Relaxed structures: Ru2ClBr5

The amount of S in Ru2ClBr5 was varied, by putting it in place of one Br atom (site 3 of 3) in cells of 32 and 8 atoms. In each cell the atoms and the lattice relaxed.

S substituting for Br (site 3 of 3) in Ru2ClBr5 (Amm2), 5% S, relaxed in PBE+D3(BJ) (GPAW):
32
Lattice="5.8024 -6.2994 -0.0012 5.8024 6.2994 0.0012 0 0.0021 11.0509" pbc="T T T"
Cl 5.802 -4.368 0.011
Br 5.802 -1.04 1.728
Br 2.944 1.033 1.736
Br 8.661 1.033 1.736
Br 5.802 5.252 1.76
Br 5.802 -4.196 3.787
Br 2.909 -2.116 3.788
Br 8.696 -2.116 3.788
Br 5.802 2.137 3.785
Ru 4.36 -3.15 5.542
Ru 7.244 -3.15 5.542
Cl 5.802 -1.268 5.525
Br 2.918 1.15 5.548
Br 8.686 1.15 5.548
Ru 4.364 3.175 5.545
Ru 7.24 3.175 5.545
Cl 5.802 5.06 5.541
Br 5.802 -4.167 7.323
Br 2.905 -2.086 7.283
Br 8.7 -2.086 7.283
Br 5.802 2.19 7.336
Br 5.802 -1.025 9.231
Br 2.909 1.05 9.278
Br 8.696 1.05 9.278
S 5.802 5.477 9.474
Br 2.898 -2.002 11.003
Br 8.707 -2.002 11.003
Ru 1.399 -0.011 10.978
Ru 4.373 0.003 11.011
Ru 7.232 0.003 11.011
Ru 10.206 -0.011 10.978
Cl 5.802 1.898 11.043

S substituting for Br (site 3 of 3) in Ru2ClBr5 (Amm2), 20% S, relaxed in PBE+D3(BJ) (GPAW):
8
Lattice="-5.8164 0 0 0 6.2146 0.0564 0 -3.157 -5.5071" pbc="T T T"
Br -2.908 -2.112 -3.756
Br 0 2.04 -3.655
Br -2.908 1.002 -1.787
S 0 -0.854 -1.556
Ru -4.405 -0.035 -0.075
Ru -1.412 -0.035 -0.075
Cl 0 1.916 0.015
Br -2.908 4.192 -0.013
